Relaxed structures: ZrTiSnSe6

In ZrTiSnSe6, every Ti atom was replaced by V, Mo, Hf or Pt. Each began in the structure of ZrTiSnSe6, and the atoms and the lattice relaxed within its symmetry.

ZrTiSnSe6 (P3m1), relaxed in r2SCAN+rVV10 (VASP):
{"group": "P3m1", "cell": {"a": 3.736, "c": 18.477}, "sites": [["Se", "1b", "1/3", "2/3", 0.0823], ["Se", "1b", "1/3", "2/3", 0.4234], ["Se", "1b", "1/3", "2/3", 0.7458], ["Se", "1c", "2/3", "1/3", 0.2493], ["Se", "1c", "2/3", "1/3", 0.5895], ["Se", "1c", "2/3", "1/3", 0.9097], ["Sn", "1a", 0, 0, 0.3363], ["Ti", "1a", 0, 0, 0.6677], ["Zr", "1a", 0, 0, 0.996]]}

ZrVSnSe6 (P3m1), spin-polarized, unstable to distortion according to a learned potential, relaxed in r2SCAN+rVV10 (VASP):
{"group": "P3m1", "cell": {"a": 3.719, "c": 18.191}, "sites": [["Se", "1b", "1/3", "2/3", 0.0817], ["Se", "1b", "1/3", "2/3", 0.4279], ["Se", "1b", "1/3", "2/3", 0.7441], ["Se", "1c", "2/3", "1/3", 0.2504], ["Se", "1c", "2/3", "1/3", 0.5902], ["Se", "1c", "2/3", "1/3", 0.9057], ["Sn", "1a", 0, 0, 0.3392], ["V", "1a", 0, 0, 0.6671], ["Zr", "1a", 0, 0, 0.9937]]}

ZrHfSnSe6 (P3m1), relaxed in rev-vdW-DF2 (VASP):
{"group": "P3m1", "cell": {"a": 3.785, "c": 18.498}, "sites": [["Hf", "1a", 0, 0, 0.6679], ["Se", "1b", "1/3", "2/3", 0.0849], ["Se", "1b", "1/3", "2/3", 0.4208], ["Se", "1b", "1/3", "2/3", 0.7522], ["Se", "1c", "2/3", "1/3", 0.2452], ["Se", "1c", "2/3", "1/3", 0.5835], ["Se", "1c", "2/3", "1/3", 0.9134], ["Sn", "1a", 0, 0, 0.333], ["Zr", "1a", 0, 0, 0.999]]}

ZrPtSnSe6 (P3m1), relaxed in r2SCAN+rVV10 (VASP):
{"group": "P3m1", "cell": {"a": 3.776, "c": 17.843}, "sites": [["Pt", "1a", 0, 0, 0.6669], ["Se", "1b", "1/3", "2/3", 0.0798], ["Se", "1b", "1/3", "2/3", 0.4313], ["Se", "1b", "1/3", "2/3", 0.7385], ["Se", "1c", "2/3", "1/3", 0.2523], ["Se", "1c", "2/3", "1/3", 0.5954], ["Se", "1c", "2/3", "1/3", 0.9029], ["Sn", "1a", 0, 0, 0.3417], ["Zr", "1a", 0, 0, 0.9913]]}

ZrHfSnSe6 (P3m1), held on the lattice of ZrTiSnSe6, relaxed in rev-vdW-DF2 (VASP):
{"group": "P3m1", "cell": {"a": 3.729, "c": 18.217}, "sites": [["Hf", "1a", 0, 0, 0.6678], ["Se", "1b", "1/3", "2/3", 0.0874], ["Se", "1b", "1/3", "2/3", 0.4229], ["Se", "1b", "1/3", "2/3", 0.7544], ["Se", "1c", "2/3", "1/3", 0.2433], ["Se", "1c", "2/3", "1/3", 0.581], ["Se", "1c", "2/3", "1/3", 0.911], ["Sn", "1a", 0, 0, 0.3331], ["Zr", "1a", 0, 0, 0.9991]]}

ZrHfSnSe6 (P3m1), held on the lattice of ZrTiSnSe6, relaxed in r2SCAN+rVV10 (VASP):
{"group": "P3m1", "cell": {"a": 3.735, "c": 18.485}, "sites": [["Hf", "1a", 0, 0, 0.6677], ["Se", "1b", "1/3", "2/3", 0.0851], ["Se", "1b", "1/3", "2/3", 0.4201], ["Se", "1b", "1/3", "2/3", 0.752], ["Se", "1c", "2/3", "1/3", 0.2466], ["Se", "1c", "2/3", "1/3", 0.5833], ["Se", "1c", "2/3", "1/3", 0.913], ["Sn", "1a", 0, 0, 0.3333], ["Zr", "1a", 0, 0, 0.999]]}
